Computed properties of NbRu5PtAl5 (I-4m2)

NbRu5PtAl5 was derived from NbRu5NiAl5 (I-4m2; itself made from RuAl by substitution) by replacing Ni by Pt.

Method
Our DFT code relaxed the cell in r2SCAN, with our DFT code's soft PAW datasets, plane waves to 500 eV, Gaussian smearing of 0.1 eV. A copy was also relaxed with the hybrid HSE06 (our DFT code) and PBEsol (our DFT code).

Computing times, on virtual CPUs of a shared AMD EPYC server
Method | k-points | One run
r2SCAN (our DFT code) | 7×7×7 | 77 s on 1 CPU
PBEsol (our DFT code) | 7×7×7 | 48 s on 1 CPU
MS0 (VASP) | 7×7×7 | not given
r2SCAN+rVV10 (our DFT code) | 7×7×7 | 2.1 min on 2 CPUs
HSEsol+SOC (our DFT code) | 7×7×7 | 14 min on 16 CPUs
HSE06 (our DFT code) | 7×7×7 | 2.6 min on 8 CPUs
PBEsol+DMFT (w2dynamics) | 8×8×8 | not given
One run is the wall time to compute the 12-atom cell from scratch, at fixed geometry with those k-points, plus any analysis of its bands, orbitals and charges, which differs between methods. DMFT's k-points and times are for primitive cells, which can have fewer atoms, and one run covers its bands and all the iterations of its loop.

HSE06 tends to make a metal's bands too wide and its moments too large, so a GGA is often nearer to measurement. The density of states is a broadened average over interpolated bands, and can be 20% or more from the value at the Fermi level itself.

Properties
Property | r2SCAN | HSE06 | PBEsol
Formation energy (eV/atom) | −0.843 | −0.997 | −0.749
Volume per atom (Å³) | 13.79 | 13.64 | 13.67
Bulk modulus (GPa) | 228 | 234 | 228
Density of states within 0.4 eV of E_F (states/eV per atom) | 0.38 | 0.25 | 0.42
Shear modulus (GPa) | 125 | 132 | 120
Debye temperature from elasticity (K) | 506 | 518 | 495

It has no band gap in r2SCAN, and the states at the Fermi level are mainly Ru d. It has none in HSEsol+SOC or HSE06 either. The machine-learned potential SevenNet-l3i5 disagrees on the shear modulus, giving 64 GPa. Dynamical mean-field theory (PBEsol+DMFT in w2dynamics; U = 3 eV and J = 0.48 eV on Nb d; U = 4.7 eV and J = 0.62 eV on Ru d) describes the paramagnet at 600 K. Such results depend on U and J. The paramagnet is a Fermi liquid. It has a mass enhancement of 1.1 and no large unscreened d moment.

Stability
At 0 K, PBEsol finds no imaginary vibration at the zone centre.

Structure
data_NbRu5PtAl5
_symmetry_space_group_name_H-M 'I-4m2'
_symmetry_Int_Tables_number 119
_cell_length_a 4.267
_cell_length_b 4.267
_cell_length_c 18.177
_cell_angle_alpha 90
_cell_angle_beta 90
_cell_angle_gamma 90
loop_
_atom_site_label
_atom_site_fract_x
_atom_site_fract_y
_atom_site_fract_z
Al1 0 0 0
Al2 0 0 0.334
Al3 0 0 0.1642
Pt1 0 0.5 0.25
Nb1 0 0 0.5
Ru1 0.5 0 0.0855
Ru2 0 0.5 0.0861
Ru3 0.5 0 0.25